Relaxed structures: SiSe

In SiSe, every Se atom was replaced by S or Te. Each began in the structure of SiSe, and the atoms and the lattice relaxed within its symmetry.

SiSe (Imma), unstable to distortion according to a learned potential, relaxed in r2SCAN+D3(BJ) (VASP):
{"group": "Imma", "cell": {"a": 3.497, "b": 3.956, "c": 15.128}, "sites": [["Se", "4e", 0, 0.25, 0.3592], ["Si", "4e", 0, 0.25, 0.0426]]}

SiSe (Imma), unstable to distortion according to a learned potential, relaxed in rev-vdW-DF2 (VASP):
{"group": "Imma", "cell": {"a": 3.525, "b": 3.974, "c": 15.077}, "sites": [["Se", "4e", 0, 0.25, 0.357], ["Si", "4e", 0, 0.25, 0.0429]]}

SiSe (Imma), unstable to distortion according to a learned potential, relaxed in LDA (SIESTA):
{"group": "Imma", "cell": {"a": 3.51, "b": 3.951, "c": 14.706}, "sites": [["Se", "4e", 0, 0.25, 0.6457], ["Si", "4e", 0, 0.25, 0.9568]]}

SiS (Imma), unstable to distortion according to a learned potential, relaxed in r2SCAN+D3(BJ) (VASP):
{"group": "Imma", "cell": {"a": 3.307, "b": 3.919, "c": 14.58}, "sites": [["S", "4e", 0, 0.25, 0.6391], ["Si", "4e", 0, 0.25, 0.9549]]}

SiS (Imma), unstable to distortion according to a learned potential, relaxed in rev-vdW-DF2 (VASP):
{"group": "Imma", "cell": {"a": 3.323, "b": 3.938, "c": 14.562}, "sites": [["S", "4e", 0, 0.25, 0.3592], ["Si", "4e", 0, 0.25, 0.0453]]}

SiS (Imma), unstable to distortion according to a learned potential, relaxed in LDA (SIESTA):
{"group": "Imma", "cell": {"a": 3.302, "b": 3.912, "c": 14.112}, "sites": [["S", "4e", 0, 0.25, 0.355], ["Si", "4e", 0, 0.25, 0.0462]]}

SiTe (Imma), unstable to distortion according to a learned potential, relaxed in r2SCAN+D3(BJ) (VASP):
{"group": "Imma", "cell": {"a": 3.823, "b": 4.063, "c": 15.995}, "sites": [["Si", "4e", 0, 0.25, 0.9613], ["Te", "4e", 0, 0.25, 0.6416]]}

SiTe (Imma), unstable to distortion according to a learned potential, relaxed in rev-vdW-DF2 (VASP):
{"group": "Imma", "cell": {"a": 3.852, "b": 4.078, "c": 15.834}, "sites": [["Si", "4e", 0, 0.25, 0.0394], ["Te", "4e", 0, 0.25, 0.355]]}

SiTe (Imma), unstable to distortion according to a learned potential, relaxed in LDA (SIESTA):
{"group": "Imma", "cell": {"a": 3.826, "b": 4.05, "c": 15.458}, "sites": [["Si", "4e", 0, 0.25, 0.0394], ["Te", "4e", 0, 0.25, 0.3531]]}

SiTe (Imma), held on the lattice of SiSe, relaxed in r2SCAN+D3(BJ) (VASP):
{"group": "Imma", "cell": {"a": 3.498, "b": 3.956, "c": 15.125}, "sites": [["Si", "4e", 0, 0.25, 0.0398], ["Te", "4e", 0, 0.25, 0.3469]]}

SiTe (Imma), held on the lattice of SiSe, relaxed in rev-vdW-DF2 (VASP):
{"group": "Imma", "cell": {"a": 3.526, "b": 3.974, "c": 15.068}, "sites": [["Si", "4e", 0, 0.25, 0.0401], ["Te", "4e", 0, 0.25, 0.3444]]}

SiTe (Imma), held on the lattice of SiSe, relaxed in LDA (SIESTA):
{"group": "Imma", "cell": {"a": 3.512, "b": 3.952, "c": 14.692}, "sites": [["Si", "4e", 0, 0.25, 0.0398], ["Te", "4e", 0, 0.25, 0.3429]]}
